Tetragonal V3WFe2 from first principles

V3WFe2 was modelled from Ta3WFe2 (P4/mmm) by replacing Ta by V.

The geometry is from PBEsol (GPAW, 550 eV cutoff) under symmetry constraints. Values from the machine-learned potential MACE-MPA-0 follow a separate relaxation.

Computing times, on virtual CPUs of a shared Intel Xeon server
Method | k-points | One run
PBEsol (GPAW) | 12×12×4 | 2 min on 6 CPUs
r2SCAN (GPAW) | 12×12×4 | 3.6 min on 8 CPUs
TM (VASP) | 12×12×4 | not given
MACE-MPA-0 | n/a | under 1 s on 1 CPU
PBEsol+DMFT (w2dynamics) | 16×16×6 | not given
One run is the wall time to compute the 6-atom cell from scratch, at fixed geometry with those k-points, plus any analysis of its bands, orbitals and charges, which differs between methods. DMFT's k-points and times are for primitive cells, which can have fewer atoms, and one run covers its bands and all the iterations of its loop.

The density of states is a broadened average over interpolated bands, and can be 20% or more from the value at the Fermi level itself. Bulk V3WFe2 was computed with parallel spins. At its relaxed geometry under PBEsol, one antiparallel start ends about 35 meV per magnetic atom higher, and no other order was tried.

{"space_group": "P4/mmm (No. 123)", "abc_angstrom": [2.949, 2.949, 8.663], "angles": [90, 90, 90], "sites": [["Fe", "2h", 0.5, 0.5, 0.1578], ["V", "1a", 0, 0, 0], ["V", "2g", 0, 0, 0.3229], ["W", "1d", 0.5, 0.5, 0.5]]}

At 0 K, MACE-MPA-0 finds no imaginary vibration in a supercell of 24 atoms.

Property | PBEsol | MACE-MPA-0
Formation energy (eV/atom) | −0.096 | −0.074
Spin moment per atom (μB) | 0.19 | n/a
Volume per atom (Å³) | 12.56 | 13.12
Bulk modulus (GPa) | n/a | 237
Density of states at E_F (states/eV per atom) | 1.05 | n/a

It has no band gap in PBEsol, and the states at the Fermi level are mainly V d and Fe d. Dynamical mean-field theory (PBEsol+DMFT in w2dynamics; U = 6.6 eV and J = 0.82 eV on Fe d; U = 4.9 eV and J = 0.64 eV on V d) describes the paramagnet at 600 K. Such results depend on U and J. The paramagnet is a Fermi liquid. It has a mass enhancement of 1.6 and no large unscreened d moment.